Relaxed structures: Cd2STe

In Cd2STe, every Cd atom was replaced by Mg, Mn or Hg. Each began in the structure of Cd2STe, and the atoms and the lattice relaxed within its symmetry.

Mn2STe (P3m1), spin-polarized, not the ground state, relaxed in PBEsol (GPAW):
{"group": "P3m1", "cell": {"a": 4.097, "c": 6.897}, "sites": [["Mn", "1b", "1/3", "2/3", 0.0384], ["Mn", "1c", "2/3", "1/3", 0.4663], ["S", "1b", "1/3", "2/3", 0.3808], ["Te", "1c", "2/3", "1/3", 0.8645]]}

Mn2STe (P3m1), spin-polarized, not the ground state, relaxed in PBE (VASP):
{"group": "P3m1", "cell": {"a": 4.207, "c": 6.989}, "sites": [["Mn", "1b", "1/3", "2/3", 0.0361], ["Mn", "1c", "2/3", "1/3", 0.4663], ["S", "1b", "1/3", "2/3", 0.3808], ["Te", "1c", "2/3", "1/3", 0.8668]]}

Mn2STe (P3m1), spin-polarized, not the ground state, relaxed in r2SCAN (VASP):
{"group": "P3m1", "cell": {"a": 4.236, "c": 6.972}, "sites": [["Mn", "1b", "1/3", "2/3", 0.0327], ["Mn", "1c", "2/3", "1/3", 0.4695], ["S", "1b", "1/3", "2/3", 0.3804], ["Te", "1c", "2/3", "1/3", 0.8674]]}

Mn2STe (P3m1), held on the lattice of Cd2STe, spin-polarized, relaxed in PBEsol (GPAW):
{"group": "P3m1", "cell": {"a": 4.337, "c": 7.127}, "sites": [["Mn", "1b", "1/3", "2/3", 0.0324], ["Mn", "1c", "2/3", "1/3", 0.4689], ["S", "1b", "1/3", "2/3", 0.3771], ["Te", "1c", "2/3", "1/3", 0.8716]]}

Mn2STe (P3m1), held on the lattice of Cd2STe, spin-polarized, relaxed in PBE (VASP):
{"group": "P3m1", "cell": {"a": 4.438, "c": 7.284}, "sites": [["Mn", "1b", "1/3", "2/3", 0.0312], ["Mn", "1c", "2/3", "1/3", 0.4707], ["S", "1b", "1/3", "2/3", 0.3754], ["Te", "1c", "2/3", "1/3", 0.8726]]}

Mn2STe (P3m1), held on the lattice of Cd2STe, spin-polarized, relaxed in r2SCAN (VASP):
{"group": "P3m1", "cell": {"a": 4.399, "c": 7.211}, "sites": [["Mn", "1b", "1/3", "2/3", 0.0301], ["Mn", "1c", "2/3", "1/3", 0.4718], ["S", "1b", "1/3", "2/3", 0.3763], ["Te", "1c", "2/3", "1/3", 0.8717]]}
